Orthorhombic InSbS3 from first principles

InSbS3 was built from Sb2Se3 (Pnma) by replacing 50% of the Sb by Bi in an ordered pattern, then replacing Se by S, then replacing Bi by In.

Method
The geometry is from r2SCAN+D3(BJ) (our DFT code, 500 eV cutoff) under symmetry constraints. Single-point runs followed with the hybrid HSE06+D3(BJ) (VASP).

Computing times, on virtual CPUs of a shared AMD EPYC server
Method | k-points | One run
r2SCAN+D3(BJ) (our DFT code) | 2×5×2 | 2.4 min on 1 CPU
r2SCAN+rVV10 (our DFT code) | 2×5×2 | 58 s on 2 CPUs
mTASK (VASP) | 2×5×2 | not given
DSH (VASP) | 1×3×1 | not given
HSE06+D3(BJ) (VASP) | 1×3×1 | not given
One run is the wall time to compute the 20-atom cell from scratch, at fixed geometry with those k-points, plus any analysis of its bands, orbitals and charges, which differs between methods. One run of DSH (VASP) leaves out the run for its permittivity.

An atom moved by 0.9 Å as the cell relaxed, so its bonds may not be those that it was built with. Spin-orbit coupling is left out of the properties listed below, though the crystal holds Sb. The formation energy's elemental references include the S8 molecule.

Structure
{"space_group": "Pmn21 (No. 31)", "abc_angstrom": [3.776, 10.803, 12.036], "angles": [90, 90, 90], "sites": [["S", "2a", 0, 0.2958, 0.871], ["S", "2a", 0, 0.862, 0.5812], ["S", "2a", 0, 0.3933, 0.1842], ["S", "2a", 0, 0.0317, 0.3276], ["S", "2a", 0, 0.6351, 0.9474], ["S", "2a", 0, 0.1497, 0.6155], ["In", "2a", 0, 0.2568, 0.3505], ["Sb", "2a", 0, 0.7056, 0.1555], ["Sb", "2a", 0, 0.6418, 0.5277], ["In", "2a", 0, 0.0766, 0.9393]]}

Stability
At 0 K, r2SCAN+D3(BJ) finds no imaginary vibration at the zone centre, though rVV10 in our DFT code finds a vibration that is very soft or unstable.

Properties
Property | r2SCAN+D3(BJ) | HSE06+D3(BJ)
Band gap (eV) | 1.01 | 1.40
Formation energy (eV/atom) | −0.526 | n/a
Volume per atom (Å³) | 24.55 | n/a
Harmonic-mean electron mass (m_e) | 0.437 | n/a

In r2SCAN+D3(BJ) the gap is nearly direct; the valence edge is mainly S p; the conduction edge is mainly Sb p and S p. The machine-learned potential PET-OMAD-S+D3(BJ) disagrees on the volume per atom, giving 22.09 Å³.